Hf2Mo3Si4 (P21/c)

The starting structure is a calculated one from the Alexandria database (agm005679350).

How was it computed?
Structure relaxed by r2SCAN in our DFT code. Also run on that structure: the hybrid HSE06 (our DFT code). Relaxed separately: PBEsol (our DFT code).

Computing times, on virtual CPUs of a shared AMD EPYC server
Method | k-points | One run
r2SCAN (our DFT code) | 5×5×5 | 2.1 min on 1 CPU
r2SCAN (VASP) | 5×5×5 | not given
PBEsol (our DFT code) | 5×5×5 | 1.7 min on 1 CPU
r2SCAN+SOC (our DFT code) | 5×5×5 | 1.7 min on 4 CPUs
HSE06 (our DFT code) | 5×5×5 | 1.7 min on 8 CPUs
HSEsol (our DFT code) | 5×5×5 | 74 s on 8 CPUs
One run is the wall time to compute the 18-atom cell from scratch, at fixed geometry with those k-points, plus any analysis of its bands, orbitals and charges, which differs between methods.

HSE06 tends to make a metal's bands too wide and its moments too large, so a GGA is often nearer to measurement. The density of states is a broadened average over interpolated bands, and can be 20% or more from the value at the Fermi level itself.

Where are the atoms?
The crystal is monoclinic (P21/c). Its primitive cell in extended XYZ format, in Å:
18
Lattice="6.6823 0 0.002 0 6.7085 0 -2.1584 0 6.1757" pbc="T T T"
Si -1.87 4.235 5.367
Si 6.394 2.473 0.81
Si 5.315 0.881 3.898
Si -0.791 5.827 2.279
Si 1.4 3.631 3.946
Si 3.124 3.077 2.232
Si 2.045 0.277 5.32
Si 2.479 6.432 0.858
Mo 0 0 0
Mo -1.079 3.354 3.088
Mo 1.193 4.454 1.543
Mo 3.331 2.255 4.635
Mo 4.41 1.1 1.547
Mo 0.114 5.609 4.63
Hf 1.108 1.138 2.698
Hf 3.416 5.57 3.48
Hf 4.495 4.493 0.392
Hf 0.028 2.216 5.786

What does the calculation predict?
Property | Method and value
Formation energy (eV/atom) | r2SCAN gives −0.670, PBEsol gives −0.716
Volume per atom (Å³) | r2SCAN gives 15.38, PBEsol gives 15.18
Bulk modulus (GPa) | PBEsol gives 206
Density of states within 0.4 eV of E_F (states/eV per atom) | r2SCAN gives 0.52, HSE06 gives 0.44, PBEsol gives 0.55
Shear modulus (GPa) | PBEsol gives 106
Debye temperature from elasticity (K) | PBEsol gives 454

It has no band gap in r2SCAN, and the states at the Fermi level are mainly Mo d. It has none in HSE06 or HSEsol either.

What is known of its stability?
At 0 K, PBEsol finds no imaginary vibration at the zone centre.